Relaxed structures: WO2

Biaxial strain was applied to WO2 in the (001) plane. Positive strain is tensile. The atoms and the rest of the lattice relaxed, so that the only stress is the imposed one.

WO2 (P42/mnm), -2.4% biaxial strain in the (001) plane, relaxed in PBEsol (VASP):
{"group": "P4_2/mnm", "cell": {"a": 4.847, "c": 2.727}, "sites": [["O", "4g", 0.2177, 0.7823, 0], ["W", "2b", 0, 0, 0.5]]}

WO2 (P42/mnm), -1.2% biaxial strain in the (001) plane, relaxed in PBEsol (VASP):
{"group": "P4_2/mnm", "cell": {"a": 4.907, "c": 2.699}, "sites": [["O", "4g", 0.2189, 0.7811, 0], ["W", "2b", 0, 0, 0.5]]}

WO2 (P42/mnm), +1.2% biaxial strain in the (001) plane, relaxed in PBEsol (VASP):
{"group": "P4_2/mnm", "cell": {"a": 5.026, "c": 2.658}, "sites": [["O", "4g", 0.2203, 0.7797, 0], ["W", "2b", 0, 0, 0.5]]}

WO2 (P42/mnm), +2.4% biaxial strain in the (001) plane, relaxed in PBEsol (VASP):
{"group": "P4_2/mnm", "cell": {"a": 5.086, "c": 2.643}, "sites": [["O", "4g", 0.2204, 0.7796, 0], ["W", "2b", 0, 0, 0.5]]}

WO2 (P42/mnm), +2.4% biaxial strain in the (001) plane, other dimensions held, relaxed in PBEsol (VASP):
{"group": "P4_2/mnm", "cell": {"a": 5.086, "c": 2.676}, "sites": [["O", "4g", 0.2198, 0.7802, 0], ["W", "2b", 0, 0, 0.5]]}
